Relaxed structures: BaZrS3

One point defect at a time was put into BaZrS3: S vacancy (next to 1 Zr); Zr vacancy; Ba vacancy. The perfect cell has 40 atoms. Its lattice was held, and the atoms relaxed.

A neutral S vacancy (next to 1 Zr) in BaZrS3 (Pnma), 40-atom cell, spin-polarized, relaxed in r2SCAN:
39
Lattice="-7.8005 0 0 0 0 8.798 3.9003 14.4427 0" pbc="T T T"
S -6.825 1.46 0.226
S -2.925 1.553 0.18
Ba -4.858 9.695 0.518
Ba -0.993 9.695 0.518
Zr -2.925 13.546 1.425
Zr 0.975 13.857 1.381
S -2.925 7.319 1.479
S 0.975 7.336 1.477
S -4.869 4.173 1.9
S -0.981 4.173 1.9
S -2.925 11.358 2.527
S -4.837 0.01 2.938
S -1.013 0.01 2.938
Zr -4.88 6.391 2.93
Zr -0.97 6.391 2.93
Ba -6.825 2.495 3.815
Ba -2.925 2.547 3.884
S -4.899 8.767 4.169
S -0.951 8.767 4.169
S 0.975 5.734 4.562
S -2.925 5.757 4.566
Ba -0.992 11.922 5.07
Ba 2.943 11.922 5.07
Zr -2.925 8.074 5.793
Zr 0.975 8.062 5.81
S -2.925 14.314 5.923
S 0.975 14.33 5.933
S -4.889 3.032 6.318
S -0.961 3.032 6.318
S -2.925 10.281 6.899
S 0.975 10.273 6.9
S -4.868 7.153 7.254
S -0.982 7.153 7.254
Zr -4.894 0.814 7.361
Zr -0.957 0.814 7.361
Ba 0.975 4.708 8.224
Ba -2.925 4.753 8.202
S -0.944 12.913 8.658
S 2.894 12.913 8.658

A neutral S vacancy (next to 1 Zr) in BaZrS3 (Pnma), 40-atom cell, spin-polarized, relaxed in PBEsol:
39
Lattice="-7.6943 0 0 0 0 8.5962 3.8471 14.2326 0" pbc="T T T"
S -2.885 1.616 0.203
S -6.732 1.464 0.253
Ba -4.781 9.512 0.522
Ba -0.99 9.512 0.522
Zr 0.962 13.734 1.286
S -2.885 7.197 1.421
S 0.962 7.218 1.42
Zr -2.885 13.348 1.391
S -4.802 4.079 1.835
S -0.968 4.079 1.835
S -2.885 11.167 2.49
Zr -4.817 6.285 2.872
Zr -0.953 6.285 2.872
S -0.917 14.223 2.895
S 2.841 14.223 2.895
Ba -6.732 2.446 3.711
Ba -2.885 2.5 3.781
S -4.834 8.675 4.027
S -0.937 8.675 4.027
S -2.885 5.64 4.499
S 0.962 5.611 4.498
Ba -0.982 11.747 5.004
Ba 2.906 11.747 5.004
Zr -2.885 7.956 5.64
Zr 0.962 7.947 5.659
S -2.885 14.084 5.783
S 0.962 14.126 5.769
S -4.817 3.018 6.155
S -0.953 3.018 6.155
S -2.885 10.149 6.775
S 0.962 10.138 6.779
S -4.804 7.055 7.105
S -0.967 7.055 7.105
Zr -4.835 0.814 7.188
Zr -0.936 0.814 7.188
Ba -2.885 4.717 7.993
Ba 0.962 4.656 8.021
S -0.904 12.697 8.439
S 2.827 12.697 8.439

A neutral Zr vacancy in BaZrS3 (Pnma), 40-atom cell, relaxed in r2SCAN:
39
Lattice="-7.8005 0 0 0 0 8.798 3.9003 14.4427 0" pbc="T T T"
S -6.825 1.448 0.308
S -2.925 1.518 0.264
Ba -4.861 9.691 0.502
Ba -0.989 9.691 0.502
S 0.975 12.593 1.053
S -2.925 7.282 1.466
S 0.975 7.308 1.472
Zr -2.925 13.673 1.775
S -4.875 4.156 1.894
S -0.975 4.156 1.894
S -2.925 11.308 2.523
Zr -4.871 6.348 2.915
Zr -0.979 6.348 2.915
S -5.024 0.026 3.125
S -0.826 0.026 3.125
Ba -2.925 2.274 3.722
Ba -6.825 2.496 3.877
S -4.897 8.751 4.16
S -0.954 8.751 4.16
S -2.925 5.736 4.543
S 0.975 5.73 4.544
Ba -1.007 11.965 5.081
Ba 2.957 11.965 5.081
Zr -2.925 8.054 5.787
Zr 0.975 8.059 5.789
S 0.975 14.339 6.014
S -4.883 3.002 6.318
S -0.967 3.002 6.318
S -2.925 14.087 6.361
S 0.975 10.249 6.866
S -2.925 10.252 6.9
S -4.867 7.136 7.226
S -0.983 7.136 7.226
Zr -4.798 0.885 7.516
Zr -1.053 0.885 7.516
Ba -2.925 4.645 8.197
Ba 0.975 4.661 8.222
S -0.763 12.823 8.682
S 2.714 12.823 8.682

A neutral Zr vacancy in BaZrS3 (Pnma), 40-atom cell, relaxed in PBEsol:
39
Lattice="-7.6943 0 0 0 0 8.5962 3.8471 14.2326 0" pbc="T T T"
S -6.732 1.476 0.318
S -2.885 1.495 0.296
Ba -4.8 9.552 0.523
Ba -0.97 9.552 0.523
S 0.962 12.451 1.059
S -2.885 7.164 1.42
S 0.962 7.185 1.427
Zr -2.885 13.444 1.686
S -4.808 4.06 1.832
S -0.963 4.06 1.832
S -2.885 11.109 2.488
Zr -4.806 6.239 2.862
Zr -0.964 6.239 2.862
S -4.935 0.004 3.039
S -0.836 0.004 3.039
Ba -2.885 2.253 3.642
Ba -6.732 2.431 3.752
S -4.829 8.649 4.032
S -0.942 8.649 4.032
S -2.885 5.62 4.484
S 0.962 5.61 4.485
Ba -0.987 11.782 4.968
Ba 2.911 11.782 4.968
Zr -2.885 7.948 5.656
Zr 0.962 7.952 5.657
S 0.962 14.13 5.854
S -4.813 2.99 6.138
S -0.958 2.99 6.138
S -2.885 13.866 6.215
S 0.962 10.129 6.739
S -2.885 10.133 6.771
S -4.801 7.045 7.089
S -0.969 7.045 7.089
Zr -4.736 0.887 7.34
Zr -1.034 0.887 7.34
Ba -2.885 4.584 7.998
Ba 0.962 4.6 8.011
S -0.773 12.637 8.458
S 2.696 12.637 8.458

A neutral Ba vacancy in BaZrS3 (Pnma), 40-atom cell, relaxed in r2SCAN:
39
Lattice="-7.8005 0 0 0 0 8.798 3.9003 14.4427 0" pbc="T T T"
S -6.819 1.501 0.189
S -2.931 1.501 0.189
Ba -0.975 9.772 0.573
S -2.885 7.268 1.509
S 0.934 7.268 1.509
Zr -2.944 13.553 1.462
Zr 0.994 13.553 1.462
S -0.975 4.125 1.925
S -4.875 4.182 1.905
S -2.921 11.427 2.544
S 0.971 11.427 2.544
S -4.875 0.123 2.875
S -0.975 0.108 2.901
Zr -4.875 6.451 2.871
Zr -0.975 6.355 2.955
Ba -6.817 2.535 3.831
Ba -2.933 2.535 3.831
S -4.875 8.71 4.226
S -0.975 8.683 4.206
S -2.957 5.732 4.562
S 1.007 5.732 4.562
Ba -0.975 11.921 4.953
Ba 2.925 11.896 4.976
Zr -2.935 8.091 5.847
Zr 0.985 8.091 5.847
S -2.923 14.371 5.922
S 0.973 14.371 5.922
S -4.875 3.058 6.314
S -0.975 3.059 6.312
S -2.907 10.273 6.834
S 0.957 10.273 6.834
S -4.875 7.049 7.233
S -0.975 7.109 7.269
Zr -0.975 0.843 7.383
Zr -4.875 0.854 7.371
Ba -2.92 4.684 8.235
Ba 0.97 4.684 8.235
S -0.975 12.962 8.626
S 2.925 12.982 8.622

A neutral Ba vacancy in BaZrS3 (Pnma), 40-atom cell, relaxed in PBEsol:
39
Lattice="-7.6943 0 0 0 0 8.5962 3.8471 14.2326 0" pbc="T T T"
S -6.728 1.504 0.222
S -2.89 1.504 0.222
Ba -0.962 9.623 0.573
Zr -2.902 13.345 1.42
Zr 0.979 13.345 1.42
S -2.845 7.158 1.454
S 0.922 7.158 1.454
S -4.809 4.092 1.841
S -0.962 4.041 1.859
S -2.894 11.218 2.492
S 0.97 11.218 2.492
S -4.809 0.098 2.837
Zr -4.809 6.347 2.815
S -0.962 0.089 2.861
Zr -0.962 6.256 2.901
Ba -6.724 2.487 3.724
Ba -2.894 2.487 3.724
S -4.809 8.614 4.1
S -0.962 8.586 4.085
S -2.921 5.623 4.498
S 0.998 5.623 4.498
Ba -0.962 11.751 4.842
Ba 2.885 11.737 4.872
Zr -2.9 7.983 5.718
Zr 0.977 7.983 5.718
S -2.883 14.177 5.758
S 0.959 14.177 5.758
S -4.809 3.045 6.146
S -0.962 3.044 6.14
S -2.871 10.161 6.702
S 0.948 10.161 6.702
S -4.809 6.964 7.108
S -0.962 7.02 7.135
Zr -4.809 0.848 7.206
Zr -0.962 0.84 7.217
Ba -2.88 4.625 8.027
Ba 0.956 4.625 8.027
S -0.962 12.744 8.389
S 2.885 12.759 8.385
